Relaxed structures: Li2TaNbO6

In Li2TaNbO6, every Nb atom was replaced by P, V, As or Sb. Each began in the structure of Li2TaNbO6, and the atoms and the lattice relaxed within its symmetry.

Li2TaPO6 (R3), relaxed in PBE (VASP):
{"group": "R3", "cell": {"a": 4.967, "c": 14.013}, "sites": [["Li", "3a", 0, 0, 0.3642], ["Li", "3a", 0, 0, 0.6332], ["O", "9b", 0.0533, 0.3843, 0.9046], ["O", "9b", 0.067, 0.7092, 0.7607], ["P", "3a", 0, 0, 0.1573], ["Ta", "3a", 0, 0, 0.8494]]}

Li2TaVO6 (R3), relaxed in PBE (VASP):
{"group": "R3", "cell": {"a": 5.106, "c": 14.399}, "sites": [["Li", "3a", 0, 0, 0.3466], ["Li", "3a", 0, 0, 0.633], ["O", "9b", 0.0421, 0.3565, 0.9126], ["O", "9b", 0.048, 0.7112, 0.7598], ["Ta", "3a", 0, 0, 0.8575], ["V", "3a", 0, 0, 0.1458]]}

Li2TaAsO6 (R3), relaxed in PBE (VASP):
{"group": "R3", "cell": {"a": 5.106, "c": 14.322}, "sites": [["As", "3a", 0, 0, 0.8445], ["Li", "3a", 0, 0, 0.3647], ["Li", "3a", 0, 0, 0.6365], ["O", "9b", 0.0029, 0.6201, 0.5754], ["O", "9b", 0.0142, 0.3, 0.7591], ["Ta", "3a", 0, 0, 0.1507]]}

Li2TaSbO6 (R3), relaxed in PBE (VASP):
{"group": "R3", "cell": {"a": 5.283, "c": 14.557}, "sites": [["Li", "3a", 0, 0, 0.3603], ["Li", "3a", 0, 0, 0.6318], ["O", "9b", 0.0164, 0.3772, 0.4251], ["O", "9b", 0.0476, 0.6952, 0.9113], ["Sb", "3a", 0, 0, 0.8468], ["Ta", "3a", 0, 0, 0.1521]]}

Li2TaAsO6 (R3), held on the lattice of Li2TaNbO6, relaxed in PBE (VASP):
{"group": "R3", "cell": {"a": 5.25, "c": 14.453}, "sites": [["As", "3a", 0, 0, 0.1577], ["Li", "3a", 0, 0, 0.3646], ["Li", "3a", 0, 0, 0.6268], ["O", "9b", 0.0538, 0.3629, 0.9073], ["O", "9b", 0.0541, 0.7154, 0.7606], ["Ta", "3a", 0, 0, 0.8473]]}
